Zn4Cd3InGa4 (I4mm)

Zn4Cd3InGa4 was modelled from ZnInGa (P4/nmm) by replacing 75% of the In by Cd in an ordered pattern.

Method
Our DFT code relaxed the cell in r2SCAN, with our DFT code's soft PAW datasets, plane waves to 500 eV, Gaussian smearing of 0.1 eV. A copy was also relaxed with the machine-learned potential PET-MAD-S 1.6 and vdW-DF3-opt2 (Quantum ESPRESSO).

Computing times, on virtual CPUs of a shared AMD EPYC server
Method | k-points | One run
r2SCAN (our DFT code) | 5×5×5 | 90 s on 1 CPU
r2SCAN (VASP) | 5×5×5 | not given
vdW-DF3-opt2 (Quantum ESPRESSO) | 5×5×5 | not given
r2SCAN+D3(BJ)-ATM (our DFT code) | 5×5×5 | 52 s on 1 CPU
HSE06 (our DFT code) | 5×5×5 | 2.5 min on 6 CPUs
PET-MAD-S 1.6 | n/a | under 1 s on 1 CPU
One run is the wall time to compute the 12-atom cell from scratch, at fixed geometry with those k-points, plus any analysis of its bands, orbitals and charges, which differs between methods.

vdW-DF3-opt2 is a nonlocal van der Waals functional of the third generation, whose exchange and kernel were fitted together to molecular dimers. The density of states is a broadened average over interpolated bands, and can be 20% or more from the value at the Fermi level itself.

Properties
Property | Method and value
Formation energy (eV/atom) | r2SCAN gives 0.084, PET-MAD-S 1.6 gives 0.074, vdW-DF3-opt2 gives 0.060
Volume per atom (Å³) | r2SCAN gives 18.83, PET-MAD-S 1.6 gives 18.75, vdW-DF3-opt2 gives 19.07
Density of states within 0.4 eV of E_F (states/eV per atom) | r2SCAN gives 0.32, vdW-DF3-opt2 gives 0.37

It has no band gap in r2SCAN. It has none in HSE06 either.

Stability
At 0 K, PET-MAD-S 1.6 finds a vibration that is very soft or unstable. In r2SCAN it is unstable against its elements.

Structure
{"space_group": "I4mm (No. 107)", "abc_angstrom": [5.614, 5.614, 14.336], "angles": [90, 90, 90], "sites": [["Zn", "4b", 0, 0.5, 0.3718], ["Zn", "2a", 0, 0, 0.6277], ["Zn", "2a", 0, 0, 0.1295], ["Ga", "8c", 0.252, 0.252, 0.2496], ["Cd", "4b", 0, 0.5, 0.0607], ["In", "2a", 0, 0, 0.4379], ["Cd", "2a", 0, 0, 0.9415]]}